Relaxed structures: VOBr

A uniaxial stress strained a sheet of VOBr along a shortest lattice vector. Positive strain is tensile. The atoms and the rest of the lattice relaxed, so that the only stress is the imposed one.

A sheet of VOBr, spin-polarized, relaxed in PBE (VASP):
6
Lattice="0 -3.7962 0 3.4407 0 0 0 0 18.4202" pbc="T T F"
Br 1.72 0 6.487
V 0 0 8.331
O 0 -1.898 8.842
O 1.72 0 9.578
V 1.72 -1.898 10.089
Br 0 -1.898 11.933

A sheet of VOBr, +1% uniaxial strain along a shortest lattice vector, spin-polarized, relaxed in PBE (VASP):
6
Lattice="0 -3.7811 0 3.4759 0 0 0 0 18.4202" pbc="T T F"
Br 1.738 0 6.494
V 0 0 8.327
O 0 -1.891 8.85
O 1.738 0 9.571
V 1.738 -1.891 10.093
Br 0 -1.891 11.926

A sheet of VOBr, +2% uniaxial strain along a shortest lattice vector, spin-polarized, relaxed in PBE (VASP):
6
Lattice="0 -3.7688 0 3.5103 0 0 0 0 18.4202" pbc="T T F"
Br 1.755 0 6.503
V 0 0 8.324
O 0 -1.884 8.854
O 1.755 0 9.566
V 1.755 -1.884 10.096
Br 0 -1.884 11.917

A sheet of VOBr, +4% uniaxial strain along a shortest lattice vector, spin-polarized, relaxed in PBE (VASP):
6
Lattice="0 -3.7446 0 3.5791 0 0 0 0 18.4202" pbc="T T F"
Br 1.79 0 6.521
V 0 0 8.318
O 0 -1.872 8.86
O 1.79 0 9.56
V 1.79 -1.872 10.102
Br 0 -1.872 11.899

A sheet of VOBr, +4% uniaxial strain along a shortest lattice vector, other dimensions held, spin-polarized, relaxed in PBE (VASP):
6
Lattice="0 -3.7946 0 3.5791 0 0 0 0 18.4202" pbc="T T F"
Br 1.79 0 6.542
V 0 0 8.342
O 0 -1.897 8.846
O 1.79 0 9.574
V 1.79 -1.897 10.078
Br 0 -1.897 11.878
